Crystal record: Co3CuAl2 (P3m1)

The starting structure is that of Al (Fm-3m), with 1/2 of the Al replaced by Co and 1/6 of the Al replaced by Cu in one ordered arrangement.

PBEsol: plane-wave DFT (Quantum ESPRESSO), gave the structure
PBEsol+SOC: plane-wave DFT (VASP), at the PBEsol geometry
MACE-MPA-0: machine-learned potential, relaxed for itself

Computing times, on virtual CPUs of a shared Intel Xeon server
Method | k-points | One run
PBEsol (Quantum ESPRESSO) | 15×15×3 | 2.7 min on 8 CPUs
PBEsol+SOC (VASP) | 15×15×3 | not given
r2SCAN (VASP) | 15×15×3 | not given
v2-sregTM (VASP) | 15×15×3 | not given
MACE-MPA-0 | n/a | under 1 s on 1 CPU
PBEsol+DMFT (w2dynamics) | 22×22×4 | not given
One run is the wall time to compute the 6-atom cell from scratch, at fixed geometry with those k-points, plus any analysis of its bands, orbitals and charges, which differs between methods. DMFT's k-points and times are for primitive cells, which can have fewer atoms, and one run covers its bands and all the iterations of its loop.

The density of states is a broadened average over interpolated bands, and can be 20% or more from the value at the Fermi level itself. The spins were started parallel, and another order may lie lower.

The crystal is trigonal (P3m1). Its primitive cell in POSCAR format:
Co3CuAl2
1.0
2.6036 0 0
-1.3018 2.2548 0
0 0 11.9178
Al Co Cu
2 3 1
Direct
0.6667 0.3333 0.3267
0.6667 0.3333 0.8354
0 0 0.0035
0.3333 0.6667 0.1608
0.3333 0.6667 0.6717
0 0 0.5019

At 0 K, MACE-MPA-0 finds no imaginary vibration at the zone centre.

Property | PBEsol | PBEsol+SOC | MACE-MPA-0
Formation energy (eV/atom) | −0.040 | n/a | −0.071
Spin moment per atom (μB) | 0.61 | 0.54 | n/a
Volume per atom (Å³) | 11.66 | n/a | 12.02
Bulk modulus (GPa) | n/a | n/a | 142
Density of states at E_F (states/eV per atom) | 0.96 | 1.01 | n/a

It has no band gap in PBEsol, and the states at the Fermi level are mainly Co d. In VASP, PBEsol gives a spin moment per atom of 0.50 μB. In GPAW, PBEsol gives a spin moment per atom of 0.55 μB. r2SCAN in the program VASP disagrees on the density of states at E_F, giving 0.46 states/eV per atom. The force field EAM disagrees on the bulk modulus, giving 89 GPa. Dynamical mean-field theory (PBEsol+DMFT in w2dynamics; U = 7.3 eV and J = 0.88 eV on Co d) describes the paramagnet at 600 K. Such results depend on U and J. The paramagnet is a Fermi liquid. It has a mass enhancement of 1.8 and no large unscreened d moment.